Relaxed structures: PdNi2AgIn6

In PdNi2AgIn6, every Ag atom was replaced by Cu, Sn, Au or Bi. Each began in the structure of PdNi2AgIn6, and the atoms and the lattice relaxed within its symmetry.

PdNi2AgIn6 (Pm), relaxed in PBEsol (VASP):
{"group": "Pm", "cell": {"a": 5.435, "b": 4.493, "c": 7.778, "beta": 90.8}, "sites": [["Ag", "1a", 0.8416, 0, 0.6656], ["In", "1a", 0.0136, 0, 0.0032], ["In", "1a", 0.3467, 0, 0.6768], ["In", "1a", 0.6518, 0, 0.3121], ["In", "1b", 0.0114, 0.5, 0.4958], ["In", "1b", 0.3551, 0.5, 0.1646], ["In", "1b", 0.634, 0.5, 0.8486], ["Ni", "1b", 0.1303, 0.5, 0.8351], ["Ni", "1b", 0.8606, 0.5, 0.1613], ["Pd", "1a", 0.1549, 0, 0.337]]}

PdNi2CuIn6 (Pm), relaxed in PBEsol (VASP):
{"group": "Pm", "cell": {"a": 5.358, "b": 4.438, "c": 7.684, "beta": 90.25}, "sites": [["Cu", "1a", 0.8555, 0, 0.6684], ["In", "1a", 0.0044, 0, 0.9986], ["In", "1a", 0.3567, 0, 0.6733], ["In", "1a", 0.6494, 0, 0.3234], ["In", "1b", 0.3554, 0.5, 0.162], ["In", "1b", 0.642, 0.5, 0.8402], ["In", "1b", 0.9925, 0.5, 0.502], ["Ni", "1b", 0.1355, 0.5, 0.8315], ["Ni", "1b", 0.8585, 0.5, 0.1628], ["Pd", "1a", 0.15, 0, 0.3379]]}

PdNi2SnIn6 (Pm), relaxed in PBEsol (VASP):
{"group": "Pm", "cell": {"a": 6.416, "b": 3.944, "c": 8.237, "beta": 98.44}, "sites": [["In", "1a", 0.0207, 0, 0.9856], ["In", "1a", 0.2703, 0, 0.7261], ["In", "1a", 0.725, 0, 0.2607], ["In", "1b", 0.0621, 0.5, 0.4693], ["In", "1b", 0.3462, 0.5, 0.1812], ["In", "1b", 0.6066, 0.5, 0.9142], ["Ni", "1b", 0.934, 0.5, 0.1553], ["Ni", "1b", 0.951, 0.5, 0.7675], ["Pd", "1a", 0.3622, 0, 0.4101], ["Sn", "1a", 0.7219, 0, 0.63]]}

PdNi2AuIn6 (Pm), relaxed in PBEsol (VASP):
{"group": "Pm", "cell": {"a": 5.447, "b": 4.482, "c": 7.799, "beta": 90.69}, "sites": [["Au", "1a", 0.8314, 0, 0.6659], ["In", "1a", 0.0136, 0, 0.0031], ["In", "1a", 0.3397, 0, 0.6752], ["In", "1a", 0.6544, 0, 0.3123], ["In", "1b", 0.008, 0.5, 0.4951], ["In", "1b", 0.3572, 0.5, 0.1653], ["In", "1b", 0.6362, 0.5, 0.8505], ["Ni", "1b", 0.1377, 0.5, 0.8366], ["Ni", "1b", 0.8631, 0.5, 0.1611], ["Pd", "1a", 0.1588, 0, 0.3349]]}

PdNi2BiIn6 (Pm), relaxed in PBEsol (VASP):
{"group": "Pm", "cell": {"a": 7.083, "b": 4.287, "c": 7.512, "beta": 109.84}, "sites": [["Bi", "1a", 0.6108, 0, 0.5411], ["In", "1a", 0.0129, 0, 0.9504], ["In", "1a", 0.3, 0, 0.7466], ["In", "1a", 0.7713, 0, 0.2165], ["In", "1b", 0.0239, 0.5, 0.5062], ["In", "1b", 0.3622, 0.5, 0.2427], ["In", "1b", 0.5862, 0.5, 0.9302], ["Ni", "1b", 0.188, 0.5, 0.8774], ["Ni", "1b", 0.9625, 0.5, 0.132], ["Pd", "1a", 0.1822, 0, 0.3568]]}
